Relaxed structures: Hf3V2N5

A uniaxial stress strained Hf3V2N5 along [0001]. Positive strain is tensile. Indices refer to the conventional cell of the ordered crystal (R-3m). The atoms and the rest of the lattice relaxed, so that the only stress is the imposed one.

Hf3V2N5 (R-3m), +1% uniaxial strain along [0001], spin-polarized, relaxed in PBE (VASP):
{"group": "R-3m", "cell": {"a": 3.134, "c": 37.472}, "sites": [["Hf", "3a", 0, 0, 0], ["Hf", "6c", 0, 0, 0.405], ["N", "3b", 0, 0, 0.5], ["N", "6c", 0, 0, 0.1059], ["N", "6c", 0, 0, 0.2969], ["V", "6c", 0, 0, 0.1937]]}

Hf3V2N5 (R-3m), +2% uniaxial strain along [0001], spin-polarized, relaxed in PBE (VASP):
{"group": "R-3m", "cell": {"a": 3.118, "c": 37.843}, "sites": [["Hf", "3a", 0, 0, 0], ["Hf", "6c", 0, 0, 0.4048], ["N", "3b", 0, 0, 0.5], ["N", "6c", 0, 0, 0.1059], ["N", "6c", 0, 0, 0.2969], ["V", "6c", 0, 0, 0.1937]]}

Hf3V2N5 (R-3m), +3% uniaxial strain along [0001], spin-polarized, relaxed in PBE (VASP):
{"group": "R-3m", "cell": {"a": 3.109, "c": 38.214}, "sites": [["Hf", "3a", 0, 0, 0], ["Hf", "6c", 0, 0, 0.4048], ["N", "3b", 0, 0, 0.5], ["N", "6c", 0, 0, 0.1059], ["N", "6c", 0, 0, 0.297], ["V", "6c", 0, 0, 0.1938]]}

Hf3V2N5 (R-3m), +3% uniaxial strain along [0001], other dimensions held, spin-polarized, relaxed in PBE (VASP):
{"group": "R-3m", "cell": {"a": 3.145, "c": 38.214}, "sites": [["Hf", "3a", 0, 0, 0], ["Hf", "6c", 0, 0, 0.4048], ["N", "3b", 0, 0, 0.5], ["N", "6c", 0, 0, 0.1055], ["N", "6c", 0, 0, 0.2969], ["V", "6c", 0, 0, 0.1934]]}
